Relaxed structures: MoSeTe

In MoSeTe, every Mo atom was replaced by Zr or W. Each began in the structure of MoSeTe, and the atoms and the lattice relaxed within its symmetry.

ZrSeTe (R3m), held on the lattice of MoSeTe, relaxed in PBE+D3(BJ):
{"group": "R3m", "cell": {"a": 3.395, "c": 19.735}, "sites": [["Se", "3a", 0, 0, 0.239], ["Te", "3a", 0, 0, 0.435], ["Zr", "3a", 0, 0, 0.6597]]}
